Relaxed structures: ScNbO4

Biaxial strain was applied to ScNbO4 in the (001) plane. Positive strain is tensile. The atoms and the rest of the lattice relaxed, so that the only stress is the imposed one.

ScNbO4 (P2/c), relaxed in r2SCAN-L (VASP):
{"group": "P2/c", "cell": {"a": 4.819, "b": 5.703, "c": 5.106, "beta": 91.04}, "sites": [["Nb", "2f", 0.5, 0.3179, 0.25], ["O", "4g", 0.2357, 0.1149, 0.0933], ["O", "4g", 0.2815, 0.3933, 0.5636], ["Sc", "2e", 0, 0.1804, 0.75]]}

ScNbO4 (P2/c), +1% biaxial strain in the (001) plane, relaxed in r2SCAN-L (VASP):
{"group": "P2/c", "cell": {"a": 4.868, "b": 5.761, "c": 5.062, "beta": 90.87}, "sites": [["Nb", "2f", 0.5, 0.3167, 0.25], ["O", "4g", 0.2359, 0.116, 0.0941], ["O", "4g", 0.2829, 0.3932, 0.5654], ["Sc", "2e", 0, 0.1813, 0.75]]}

ScNbO4 (P2/c), +2% biaxial strain in the (001) plane, relaxed in r2SCAN (our DFT code):
{"group": "P2/c", "cell": {"a": 4.918, "b": 5.802, "c": 5.006, "beta": 90.74}, "sites": [["Nb", "2f", 0.5, 0.3139, 0.25], ["O", "4g", 0.2366, 0.117, 0.094], ["O", "4g", 0.284, 0.3934, 0.5657], ["Sc", "2e", 0, 0.1844, 0.75]]}

ScNbO4 (P2/c), +2% biaxial strain in the (001) plane, relaxed in r2SCAN-L (VASP):
{"group": "P2/c", "cell": {"a": 4.916, "b": 5.818, "c": 5.017, "beta": 90.71}, "sites": [["Nb", "2f", 0.5, 0.3154, 0.25], ["O", "4g", 0.2362, 0.1172, 0.0947], ["O", "4g", 0.284, 0.3931, 0.567], ["Sc", "2e", 0, 0.1826, 0.75]]}

ScNbO4 (P2/c), +3% biaxial strain in the (001) plane, relaxed in r2SCAN (our DFT code):
{"group": "P2/c", "cell": {"a": 4.966, "b": 5.859, "c": 4.963, "beta": 90.61}, "sites": [["Nb", "2f", 0.5, 0.3128, 0.25], ["O", "4g", 0.237, 0.1183, 0.0944], ["O", "4g", 0.2851, 0.3932, 0.5671], ["Sc", "2e", 0, 0.186, 0.75]]}

ScNbO4 (P2/c), +3% biaxial strain in the (001) plane, relaxed in PBEsol (our DFT code):
{"group": "P2/c", "cell": {"a": 4.952, "b": 5.834, "c": 4.939, "beta": 90.6}, "sites": [["Nb", "2f", 0.5, 0.3134, 0.25], ["O", "4g", 0.2361, 0.1178, 0.0946], ["O", "4g", 0.2853, 0.3935, 0.5686], ["Sc", "2e", 0, 0.1856, 0.75]]}

ScNbO4 (P2/c), +3% biaxial strain in the (001) plane, relaxed in r2SCAN-L (VASP):
{"group": "P2/c", "cell": {"a": 4.964, "b": 5.875, "c": 4.973, "beta": 90.56}, "sites": [["Nb", "2f", 0.5, 0.3141, 0.25], ["O", "4g", 0.2366, 0.1184, 0.0952], ["O", "4g", 0.285, 0.3931, 0.5685], ["Sc", "2e", 0, 0.1843, 0.75]]}

ScNbO4 (P2/c), +3% biaxial strain in the (001) plane, relaxed in r2SCAN+D3(BJ) (our DFT code):
{"group": "P2/c", "cell": {"a": 4.958, "b": 5.833, "c": 4.949, "beta": 90.6}, "sites": [["Nb", "2f", 0.5, 0.3122, 0.25], ["O", "4g", 0.237, 0.117, 0.0941], ["O", "4g", 0.2846, 0.394, 0.5669], ["Sc", "2e", 0, 0.1862, 0.75]]}

ScNbO4 (P2/c), +3% biaxial strain in the (001) plane, other dimensions held, relaxed in r2SCAN (our DFT code):
{"group": "P2/c", "cell": {"a": 4.966, "b": 5.859, "c": 5.093, "beta": 91.12}, "sites": [["Nb", "2f", 0.5, 0.3169, 0.25], ["O", "4g", 0.236, 0.1219, 0.0954], ["O", "4g", 0.2868, 0.3898, 0.5651], ["Sc", "2e", 0, 0.1833, 0.75]]}

ScNbO4 (P2/c), +3% biaxial strain in the (001) plane, other dimensions held, relaxed in PBEsol (our DFT code):
{"group": "P2/c", "cell": {"a": 4.952, "b": 5.834, "c": 5.072, "beta": 91.14}, "sites": [["Nb", "2f", 0.5, 0.3179, 0.25], ["O", "4g", 0.235, 0.1216, 0.0956], ["O", "4g", 0.2872, 0.3898, 0.5665], ["Sc", "2e", 0, 0.1825, 0.75]]}

ScNbO4 (P2/c), +3% biaxial strain in the (001) plane, other dimensions held, relaxed in r2SCAN-L (VASP):
{"group": "P2/c", "cell": {"a": 4.964, "b": 5.875, "c": 5.106, "beta": 91.07}, "sites": [["Nb", "2f", 0.5, 0.3183, 0.25], ["O", "4g", 0.2355, 0.122, 0.096], ["O", "4g", 0.2868, 0.3895, 0.5664], ["Sc", "2e", 0, 0.1816, 0.75]]}
